Computed properties of Hf2NbCo9 (R-3m)

Hf2NbCo9 was derived from Hf2ZrCo9 (R-3m) by replacing Zr by Nb.

r2SCAN: meta-GGA DFT (VASP), gave the structure
PBEsol: plane-wave DFT (VASP), relaxed for itself
PET-OMat-S: machine-learned potential, relaxed for itself

Computing times, on virtual CPUs of a shared Intel Xeon server
Method | k-points | One run
r2SCAN (VASP) | 8×8×8 | not given
r2SCAN (GPAW) | 8×8×8 | 18 min on 8 CPUs
PBEsol (VASP) | 8×8×8 | not given
PET-OMat-S | n/a | under 1 s on 1 CPU
One run is the wall time to compute the 12-atom cell from scratch, at fixed geometry with those k-points, plus any analysis of its bands, orbitals and charges, which differs between methods.

The properties listed below are for a state with no moment on Co. The density of states is a broadened average over interpolated bands, and can be 20% or more from the value at the Fermi level itself. A review of the runs doubts the formation energy from r2SCAN (VASP), as a missing or small moment may come from starting with too little spin, or none.

Method | Formation energy (eV/atom) | Volume per atom (Å³) | Bulk modulus (GPa) | Density of states within 0.4 eV of E_F (states/eV per atom)
r2SCAN | −0.026 | 12.27 | n/a | 1.31
PBEsol | −0.247 | 12.11 | n/a | 1.39
PET-OMat-S | −0.199 | 12.74 | 173 | n/a

It has no band gap in r2SCAN, and the states at the Fermi level are mainly Co d.

At 0 K, PET-OMat-S finds no imaginary vibration in a supercell of 48 atoms.

The crystal is trigonal (R-3m). Its primitive cell in POSCAR format:
Hf2NbCo9
1.0
-4.6869 0 0
2.3435 -4.059 0
2.3435 1.353 7.7408
Co Nb Hf
9 1 2
Direct
0 0.5 0.5
0.668 0.334 0.0019
0.332 0.666 0.9981
0.3371 0.4176 0.7547
0.6629 0.5824 0.2453
0.3371 0.9196 0.7547
0.6629 0.0804 0.2453
0.8352 0.4176 0.7547
0.1648 0.5824 0.2453
0 0 0
0.274 0.137 0.411
0.726 0.863 0.589